Relaxed structures: Sn4Se3SC4N4F4

Biaxial strain was applied to Sn4Se3SC4N4F4 in the (001) plane. Positive strain is tensile. Indices refer to the conventional cell of the ordered crystal (Pm). The atoms and the rest of the lattice relaxed, so that the only stress is the imposed one.

Sn4Se3SC4N4F4 (Pm), relaxed in rev-vdW-DF2 (Quantum ESPRESSO):
{"group": "Pm", "cell": {"a": 7.843, "b": 4.326, "c": 12.025, "beta": 90.11}, "sites": [["C", "1a", 0.432, 0, 0.1105], ["C", "1a", 0.9343, 0, 0.3868], ["C", "1b", 0.0685, 0.5, 0.6101], ["C", "1b", 0.571, 0.5, 0.8941], ["F", "1a", 0.4109, 0, 0.4726], ["F", "1a", 0.919, 0, 0.0263], ["F", "1b", 0.0849, 0.5, 0.9773], ["F", "1b", 0.582, 0.5, 0.5149], ["N", "1a", 0.3206, 0, 0.0443], ["N", "1a", 0.8194, 0, 0.4508], ["N", "1b", 0.1837, 0.5, 0.5469], ["N", "1b", 0.6811, 0.5, 0.9613], ["S", "1a", 0.0853, 0, 0.2938], ["Se", "1a", 0.5936, 0, 0.2164], ["Se", "1b", 0.4113, 0.5, 0.787], ["Se", "1b", 0.9019, 0.5, 0.7121], ["Sn", "1a", 0.134, 0, 0.8989], ["Sn", "1a", 0.6347, 0, 0.5953], ["Sn", "1b", 0.361, 0.5, 0.3958], ["Sn", "1b", 0.8709, 0.5, 0.1047]]}

Sn4Se3SC4N4F4 (Pm), -1.5% biaxial strain in the (001) plane, relaxed in r2SCAN+rVV10 (VASP):
{"group": "Pm", "cell": {"a": 7.566, "b": 4.237, "c": 12.486, "beta": 90.42}, "sites": [["C", "1a", 0.4303, 0, 0.1049], ["C", "1a", 0.9275, 0, 0.3953], ["C", "1b", 0.0717, 0.5, 0.6021], ["C", "1b", 0.5766, 0.5, 0.901], ["F", "1a", 0.4142, 0, 0.4659], ["F", "1a", 0.9252, 0, 0.03], ["F", "1b", 0.0823, 0.5, 0.9732], ["F", "1b", 0.5762, 0.5, 0.5183], ["N", "1a", 0.3195, 0, 0.0386], ["N", "1a", 0.8155, 0, 0.4605], ["N", "1b", 0.1846, 0.5, 0.538], ["N", "1b", 0.6858, 0.5, 0.9684], ["S", "1a", 0.0759, 0, 0.3033], ["Se", "1a", 0.5942, 0, 0.2075], ["Se", "1b", 0.4158, 0.5, 0.7968], ["Se", "1b", 0.9057, 0.5, 0.7019], ["Sn", "1a", 0.1315, 0, 0.9001], ["Sn", "1a", 0.6282, 0, 0.5948], ["Sn", "1b", 0.3616, 0.5, 0.3953], ["Sn", "1b", 0.8776, 0.5, 0.1041]]}

Sn4Se3SC4N4F4 (Pm), -1.5% biaxial strain in the (001) plane, relaxed in rev-vdW-DF2 (Quantum ESPRESSO):
{"group": "Pm", "cell": {"a": 7.723, "b": 4.262, "c": 12.273, "beta": 90.22}, "sites": [["C", "1a", 0.4327, 0, 0.1095], ["C", "1a", 0.9342, 0, 0.3887], ["C", "1b", 0.0682, 0.5, 0.6086], ["C", "1b", 0.5711, 0.5, 0.8954], ["F", "1a", 0.4091, 0, 0.4713], ["F", "1a", 0.9178, 0, 0.0268], ["F", "1b", 0.0867, 0.5, 0.9768], ["F", "1b", 0.5831, 0.5, 0.515], ["N", "1a", 0.3236, 0, 0.0419], ["N", "1a", 0.8225, 0, 0.4546], ["N", "1b", 0.1809, 0.5, 0.5438], ["N", "1b", 0.6789, 0.5, 0.9639], ["S", "1a", 0.0824, 0, 0.2943], ["Se", "1a", 0.593, 0, 0.2158], ["Se", "1b", 0.4129, 0.5, 0.788], ["Se", "1b", 0.9032, 0.5, 0.7111], ["Sn", "1a", 0.1343, 0, 0.8989], ["Sn", "1a", 0.6342, 0, 0.5955], ["Sn", "1b", 0.3597, 0.5, 0.3953], ["Sn", "1b", 0.8714, 0.5, 0.1049]]}

Sn4Se3SC4N4F4 (Pm), -0.75% biaxial strain in the (001) plane, relaxed in r2SCAN+rVV10 (VASP):
{"group": "Pm", "cell": {"a": 7.624, "b": 4.269, "c": 12.328, "beta": 90.31}, "sites": [["C", "1a", 0.4296, 0, 0.106], ["C", "1a", 0.9283, 0, 0.3935], ["C", "1b", 0.0719, 0.5, 0.6036], ["C", "1b", 0.5763, 0.5, 0.8998], ["F", "1a", 0.4149, 0, 0.4667], ["F", "1a", 0.9251, 0, 0.0299], ["F", "1b", 0.0814, 0.5, 0.9736], ["F", "1b", 0.5764, 0.5, 0.518], ["N", "1a", 0.3174, 0, 0.0403], ["N", "1a", 0.814, 0, 0.4576], ["N", "1b", 0.1866, 0.5, 0.5403], ["N", "1b", 0.6869, 0.5, 0.9666], ["S", "1a", 0.0789, 0, 0.3022], ["Se", "1a", 0.5941, 0, 0.2086], ["Se", "1b", 0.4145, 0.5, 0.7958], ["Se", "1b", 0.9044, 0.5, 0.7031], ["Sn", "1a", 0.1315, 0, 0.9], ["Sn", "1a", 0.6291, 0, 0.5946], ["Sn", "1b", 0.3621, 0.5, 0.3955], ["Sn", "1b", 0.8765, 0.5, 0.1042]]}

Sn4Se3SC4N4F4 (Pm), -0.75% biaxial strain in the (001) plane, relaxed in rev-vdW-DF2 (Quantum ESPRESSO):
{"group": "Pm", "cell": {"a": 7.782, "b": 4.295, "c": 12.148, "beta": 90.16}, "sites": [["C", "1a", 0.4324, 0, 0.11], ["C", "1a", 0.9344, 0, 0.3877], ["C", "1b", 0.0682, 0.5, 0.6094], ["C", "1b", 0.5709, 0.5, 0.8947], ["F", "1a", 0.41, 0, 0.4719], ["F", "1a", 0.9184, 0, 0.0265], ["F", "1b", 0.0858, 0.5, 0.9771], ["F", "1b", 0.5825, 0.5, 0.515], ["N", "1a", 0.3222, 0, 0.0431], ["N", "1a", 0.8211, 0, 0.4527], ["N", "1b", 0.1822, 0.5, 0.5453], ["N", "1b", 0.6799, 0.5, 0.9626], ["S", "1a", 0.084, 0, 0.294], ["Se", "1a", 0.5934, 0, 0.2162], ["Se", "1b", 0.412, 0.5, 0.7874], ["Se", "1b", 0.9024, 0.5, 0.7117], ["Sn", "1a", 0.1342, 0, 0.8989], ["Sn", "1a", 0.6345, 0, 0.5954], ["Sn", "1b", 0.3603, 0.5, 0.3955], ["Sn", "1b", 0.8711, 0.5, 0.1048]]}

Sn4Se3SC4N4F4 (Pm), +0.75% biaxial strain in the (001) plane, relaxed in r2SCAN+rVV10 (VASP):
{"group": "Pm", "cell": {"a": 7.739, "b": 4.334, "c": 12.047, "beta": 90.11}, "sites": [["C", "1a", 0.428, 0, 0.1074], ["C", "1a", 0.9287, 0, 0.3906], ["C", "1b", 0.073, 0.5, 0.6062], ["C", "1b", 0.5763, 0.5, 0.898], ["F", "1a", 0.4165, 0, 0.4684], ["F", "1a", 0.9254, 0, 0.0295], ["F", "1b", 0.0794, 0.5, 0.9742], ["F", "1b", 0.5763, 0.5, 0.5176], ["N", "1a", 0.3134, 0, 0.0432], ["N", "1a", 0.8104, 0, 0.4524], ["N", "1b", 0.1909, 0.5, 0.5447], ["N", "1b", 0.6893, 0.5, 0.9634], ["S", "1a", 0.0832, 0, 0.3012], ["Se", "1a", 0.5937, 0, 0.2095], ["Se", "1b", 0.413, 0.5, 0.7944], ["Se", "1b", 0.9027, 0.5, 0.7047], ["Sn", "1a", 0.1311, 0, 0.8998], ["Sn", "1a", 0.6304, 0, 0.5944], ["Sn", "1b", 0.3633, 0.5, 0.3961], ["Sn", "1b", 0.875, 0.5, 0.1044]]}

Sn4Se3SC4N4F4 (Pm), +0.75% biaxial strain in the (001) plane, relaxed in rev-vdW-DF2 (Quantum ESPRESSO):
{"group": "Pm", "cell": {"a": 7.899, "b": 4.36, "c": 11.925, "beta": 90.05}, "sites": [["C", "1a", 0.4314, 0, 0.1107], ["C", "1a", 0.934, 0, 0.3863], ["C", "1b", 0.069, 0.5, 0.6106], ["C", "1b", 0.5713, 0.5, 0.8938], ["F", "1a", 0.4122, 0, 0.4729], ["F", "1a", 0.9198, 0, 0.0264], ["F", "1b", 0.0837, 0.5, 0.9775], ["F", "1b", 0.5812, 0.5, 0.5149], ["N", "1a", 0.319, 0, 0.0452], ["N", "1a", 0.8175, 0, 0.4491], ["N", "1b", 0.1854, 0.5, 0.5483], ["N", "1b", 0.6825, 0.5, 0.9601], ["S", "1a", 0.0863, 0, 0.2942], ["Se", "1a", 0.5936, 0, 0.2162], ["Se", "1b", 0.4108, 0.5, 0.7872], ["Se", "1b", 0.9015, 0.5, 0.712], ["Sn", "1a", 0.1336, 0, 0.899], ["Sn", "1a", 0.6347, 0, 0.5951], ["Sn", "1b", 0.3617, 0.5, 0.3961], ["Sn", "1b", 0.8708, 0.5, 0.1046]]}

Sn4Se3SC4N4F4 (Pm), +1.5% biaxial strain in the (001) plane, relaxed in r2SCAN+rVV10 (VASP):
{"group": "Pm", "cell": {"a": 7.796, "b": 4.366, "c": 11.926, "beta": 90.04}, "sites": [["C", "1a", 0.4271, 0, 0.1078], ["C", "1a", 0.9284, 0, 0.3897], ["C", "1b", 0.0737, 0.5, 0.607], ["C", "1b", 0.5766, 0.5, 0.8973], ["F", "1a", 0.4174, 0, 0.4689], ["F", "1a", 0.9259, 0, 0.0294], ["F", "1b", 0.0786, 0.5, 0.9744], ["F", "1b", 0.5758, 0.5, 0.5176], ["N", "1a", 0.3114, 0, 0.0446], ["N", "1a", 0.8087, 0, 0.4504], ["N", "1b", 0.1928, 0.5, 0.5464], ["N", "1b", 0.6909, 0.5, 0.9618], ["S", "1a", 0.0843, 0, 0.3013], ["Se", "1a", 0.5936, 0, 0.2095], ["Se", "1b", 0.4123, 0.5, 0.7943], ["Se", "1b", 0.9024, 0.5, 0.7048], ["Sn", "1a", 0.1309, 0, 0.8997], ["Sn", "1a", 0.6307, 0, 0.5943], ["Sn", "1b", 0.3639, 0.5, 0.3963], ["Sn", "1b", 0.8747, 0.5, 0.1043]]}

Sn4Se3SC4N4F4 (Pm), +1.5% biaxial strain in the (001) plane, relaxed in rev-vdW-DF2 (Quantum ESPRESSO):
{"group": "Pm", "cell": {"a": 7.958, "b": 4.392, "c": 11.82, "beta": 90.02}, "sites": [["C", "1a", 0.0698, 0, 0.3889], ["C", "1a", 0.5718, 0, 0.1066], ["C", "1b", 0.4305, 0.5, 0.8892], ["C", "1b", 0.9333, 0.5, 0.6144], ["F", "1a", 0.0826, 0, 0.0226], ["F", "1a", 0.5805, 0, 0.485], ["F", "1b", 0.4133, 0.5, 0.5264], ["F", "1b", 0.9207, 0.5, 0.9737], ["N", "1a", 0.1873, 0, 0.4501], ["N", "1a", 0.684, 0, 0.0411], ["N", "1b", 0.3172, 0.5, 0.9538], ["N", "1b", 0.8152, 0.5, 0.5529], ["S", "1b", 0.0872, 0.5, 0.7053], ["Se", "1a", 0.4107, 0, 0.2127], ["Se", "1a", 0.9013, 0, 0.2881], ["Se", "1b", 0.5933, 0.5, 0.7841], ["Sn", "1a", 0.3625, 0, 0.6034], ["Sn", "1a", 0.8708, 0, 0.8956], ["Sn", "1b", 0.1333, 0.5, 0.101], ["Sn", "1b", 0.6348, 0.5, 0.405]]}

Sn4Se3SC4N4F4 (Pm), +1.5% biaxial strain in the (001) plane, other dimensions held, relaxed in r2SCAN+rVV10 (VASP):
{"group": "Pm", "cell": {"a": 7.797, "b": 4.366, "c": 12.185, "beta": 90.22}, "sites": [["C", "1a", 0.4263, 0, 0.107], ["C", "1a", 0.9259, 0, 0.3915], ["C", "1b", 0.0751, 0.5, 0.6054], ["C", "1b", 0.5783, 0.5, 0.898], ["F", "1a", 0.4184, 0, 0.4679], ["F", "1a", 0.9274, 0, 0.0299], ["F", "1b", 0.0778, 0.5, 0.9736], ["F", "1b", 0.5743, 0.5, 0.5188], ["N", "1a", 0.3116, 0, 0.0441], ["N", "1a", 0.8077, 0, 0.4519], ["N", "1b", 0.1927, 0.5, 0.5452], ["N", "1b", 0.6918, 0.5, 0.9618], ["S", "1a", 0.0803, 0, 0.3041], ["Se", "1a", 0.5924, 0, 0.2071], ["Se", "1b", 0.4142, 0.5, 0.7967], ["Se", "1b", 0.9052, 0.5, 0.702], ["Sn", "1a", 0.1317, 0, 0.9021], ["Sn", "1a", 0.6311, 0, 0.5925], ["Sn", "1b", 0.3632, 0.5, 0.3987], ["Sn", "1b", 0.8747, 0.5, 0.1017]]}

Sn4Se3SC4N4F4 (Pm), +1.5% biaxial strain in the (001) plane, other dimensions held, relaxed in rev-vdW-DF2 (Quantum ESPRESSO):
{"group": "Pm", "cell": {"a": 7.958, "b": 4.392, "c": 12.029, "beta": 90.12}, "sites": [["C", "1a", 0.4292, 0, 0.1106], ["C", "1a", 0.9315, 0, 0.3865], ["C", "1b", 0.0716, 0.5, 0.6103], ["C", "1b", 0.5731, 0.5, 0.8935], ["F", "1a", 0.4148, 0, 0.4723], ["F", "1a", 0.9215, 0, 0.0271], ["F", "1b", 0.0812, 0.5, 0.9767], ["F", "1b", 0.5797, 0.5, 0.5161], ["N", "1a", 0.3163, 0, 0.0466], ["N", "1a", 0.8144, 0, 0.4475], ["N", "1b", 0.1883, 0.5, 0.5495], ["N", "1b", 0.6849, 0.5, 0.9584], ["S", "1a", 0.0846, 0, 0.2968], ["Se", "1a", 0.5919, 0, 0.2141], ["Se", "1b", 0.412, 0.5, 0.7891], ["Se", "1b", 0.9038, 0.5, 0.7095], ["Sn", "1a", 0.1338, 0, 0.9014], ["Sn", "1a", 0.6362, 0, 0.593], ["Sn", "1b", 0.3617, 0.5, 0.3988], ["Sn", "1b", 0.8697, 0.5, 0.1021]]}
